Relaxed structures: Ca2IrPt3Si4

One point defect at a time was put into Ca2IrPt3Si4: Si vacancy (site 2 of 3); Ca vacancy; N interstitial. The perfect cell has 30 atoms. Its lattice was held, and the atoms relaxed.

Ca2IrPt3Si4 (P-4m2), relaxed in r2SCAN:
{"group": "P-4m2", "cell": {"a": 4.1, "c": 10.127}, "sites": [["Ca", "2g", 0, 0.5, 0.2536], ["Ir", "1a", 0, 0, 0], ["Pt", "1b", 0.5, 0.5, 0], ["Pt", "2g", 0, 0.5, 0.6295], ["Si", "1c", 0.5, 0.5, 0.5], ["Si", "1d", 0, 0, 0.5], ["Si", "2g", 0, 0.5, 0.8678]]}

Ca2IrPt3Si4 (P-4m2), relaxed in PBEsol:
{"group": "P-4m2", "cell": {"a": 4.078, "c": 10.109}, "sites": [["Ca", "2g", 0, 0.5, 0.2532], ["Ir", "1a", 0, 0, 0], ["Pt", "1b", 0.5, 0.5, 0], ["Pt", "2g", 0, 0.5, 0.6299], ["Si", "1c", 0.5, 0.5, 0.5], ["Si", "1d", 0, 0, 0.5], ["Si", "2g", 0, 0.5, 0.8672]]}

A neutral Si vacancy (site 2 of 3) in Ca2IrPt3Si4 (P-4m2), 30-atom cell, relaxed in r2SCAN:
{"group": "C222", "cell": {"a": 5.798, "b": 17.395, "c": 10.127}, "sites": [["Ca", "4k", 0.25, 0.25, 0.2527], ["Ca", "8l", 0.2498, 0.0821, 0.7417], ["Ir", "2a", 0, 0, 0], ["Ir", "4g", 0, 0.3342, 0], ["Pt", "2b", 0, 0.5, 0], ["Pt", "4g", 0, 0.1659, 0], ["Pt", "4k", 0.25, 0.25, 0.63], ["Pt", "8l", 0.2494, 0.416, 0.3718], ["Si", "2c", 0, 0.5, 0.5], ["Si", "4h", 0, 0.1645, 0.5], ["Si", "4h", 0, 0.3324, 0.5], ["Si", "4k", 0.25, 0.25, 0.8694], ["Si", "8l", 0.2485, 0.0822, 0.1339]]}

A neutral Si vacancy (site 2 of 3) in Ca2IrPt3Si4 (P-4m2), 30-atom cell, relaxed in PBEsol:
{"group": "C222", "cell": {"a": 5.768, "b": 17.303, "c": 10.109}, "sites": [["Ca", "4k", 0.25, 0.25, 0.2534], ["Ca", "8l", 0.2488, 0.4176, 0.7432], ["Ir", "2a", 0, 0, 0], ["Ir", "4g", 0, 0.3341, 0], ["Pt", "2b", 0, 0.5, 0], ["Pt", "4g", 0, 0.1661, 0], ["Pt", "4k", 0.25, 0.25, 0.6292], ["Pt", "8l", 0.2477, 0.0827, 0.3719], ["Si", "2c", 0, 0.5, 0.5], ["Si", "4h", 0, 0.1642, 0.5], ["Si", "4h", 0, 0.3337, 0.5], ["Si", "4k", 0.25, 0.25, 0.8681], ["Si", "8l", 0.2483, 0.0824, 0.1344]]}

A neutral Ca vacancy in Ca2IrPt3Si4 (P-4m2), 30-atom cell, relaxed in r2SCAN:
29
Lattice="-4.1001 4.1001 0 -4.1001 -8.2001 0 0 0 10.1271" pbc="T T T"
Pt -6.144 -6.148 0.014
Ir -8.197 -4.098 0.01
Ir -4.103 -4.102 0.01
Pt -6.156 -2.052 0.014
Pt -2.05 -2.05 0.002
Si -6.15 -4.1 1.344
Si -2.069 -4.117 1.338
Si -2.031 0.017 1.338
Ca -4.102 -2.049 2.569
Ca -4.098 2.049 2.569
Pt -6.15 -4.1 3.754
Pt -2.063 -4.107 3.754
Pt -2.037 0.007 3.754
Si -4.094 -8.177 5.044
Si -6.123 -6.149 5.037
Si -4.106 -4.123 5.044
Si -6.177 -2.051 5.037
Si -2.05 -2.05 5.059
Si -4.1 0 5.054
Pt -4.1 -6.15 6.394
Pt -4.108 -2.052 6.366
Pt -4.092 2.052 6.366
Ca -6.15 -4.1 7.555
Ca -2.048 -4.097 7.561
Ca -2.052 -0.003 7.561
Si -4.1 -6.15 8.81
Si -4.108 -2.06 8.805
Si -4.092 2.06 8.805
Ir -4.1 0 10.126

A neutral Ca vacancy in Ca2IrPt3Si4 (P-4m2), 30-atom cell, relaxed in PBEsol:
29
Lattice="-4.0784 4.0784 0 -4.0784 -8.1568 0 0 0 10.1093" pbc="T T T"
Pt -6.112 -6.115 0.01
Ir -8.153 -4.077 0.006
Ir -4.082 -4.08 0.006
Pt -6.123 -2.041 0.01
Pt -2.039 -2.039 0.004
Ir -4.078 0 0.001
Si -6.118 -4.078 1.347
Si -2.059 -4.096 1.342
Si -2.019 0.018 1.342
Ca -4.078 -2.036 2.559
Ca -4.079 2.036 2.559
Pt -6.118 -4.078 3.743
Pt -2.052 -4.084 3.743
Pt -2.026 0.006 3.743
Si -4.073 -8.139 5.037
Si -6.095 -6.116 5.03
Si -4.084 -4.096 5.037
Si -6.14 -2.04 5.03
Si -4.078 0 5.045
Si -2.039 -2.039 5.051
Pt -4.078 -6.118 6.383
Pt -4.086 -2.04 6.362
Pt -4.071 2.04 6.362
Ca -6.118 -4.078 7.546
Ca -2.038 -4.075 7.552
Ca -2.04 -0.003 7.552
Si -4.078 -6.118 8.785
Si -4.085 -2.048 8.782
Si -4.072 2.048 8.782

A neutral N interstitial in Ca2IrPt3Si4 (P-4m2), 30-atom cell, relaxed in r2SCAN:
31
Lattice="-4.1001 4.1001 0 -4.1001 -8.2001 0 0 0 10.1271" pbc="T T T"
Si -6.096 -4.169 1.245
Si -2.104 -0.063 1.245
Si -6.15 -0.066 1.31
Ca -4.079 -6.236 2.511
Ca -4.1 -2.116 2.526
Ca -4.121 2.003 2.511
N -4.1 4.034 3.546
Pt -6.009 -4.191 3.677
Pt -6.15 -0.066 3.714
Pt -2.191 -0.042 3.677
Si -4.088 -4.159 5.032
Si -6.117 -2.117 5.036
Si -2.084 -2.115 5.036
Si -4.112 -0.074 5.032
Si -2.05 1.984 5.116
Si -4.1 4.034 5.234
Pt -4.065 -6.202 6.354
Pt -4.1 -2.116 6.355
Pt -4.135 1.97 6.354
Ca -6.15 -0.066 7.52
Ca -6.124 -4.173 7.553
Ca -2.076 -0.059 7.553
Si -4.086 -6.225 8.746
Si -4.1 -2.116 8.746
Si -4.115 1.993 8.746
Ir -4.075 -4.169 10.068
Pt -6.141 -2.111 10.09
Pt -2.059 -2.121 10.09
Ir -4.126 -0.064 10.068
Pt -2.05 1.984 10.066
Ir -4.1 4.034 10.092

A neutral N interstitial in Ca2IrPt3Si4 (P-4m2), 30-atom cell, relaxed in PBEsol:
31
Lattice="-4.0784 4.0784 0 -4.0784 -8.1568 0 0 0 10.1093" pbc="T T T"
Si -6.069 -4.147 1.254
Si -6.118 -0.066 1.315
Si -2.088 -0.063 1.254
Ca -4.058 -6.197 2.499
Ca -4.078 -2.105 2.519
Ca -4.099 1.987 2.499
N -4.078 4.013 3.527
Pt -5.989 -4.17 3.666
Pt -6.118 -0.066 3.707
Pt -2.168 -0.04 3.666
Si -4.069 -4.136 5.02
Si -6.089 -2.111 5.025
Si -2.068 -2.099 5.025
Si -4.088 -0.074 5.02
Si -2.039 1.973 5.103
Si -4.078 4.013 5.229
Pt -4.045 -6.164 6.349
Pt -4.078 -2.105 6.345
Pt -4.112 1.954 6.349
Ca -6.093 -4.151 7.543
Ca -6.118 -0.066 7.512
Ca -2.064 -0.059 7.543
Si -4.064 -6.192 8.729
Si -4.078 -2.105 8.725
Si -4.093 1.982 8.729
Pt -2.039 1.973 10.049
Ir -4.054 -4.146 10.052
Pt -6.108 -2.1 10.072
Pt -2.049 -2.11 10.072
Ir -4.103 -0.064 10.052
Ir -4.078 4.013 10.077
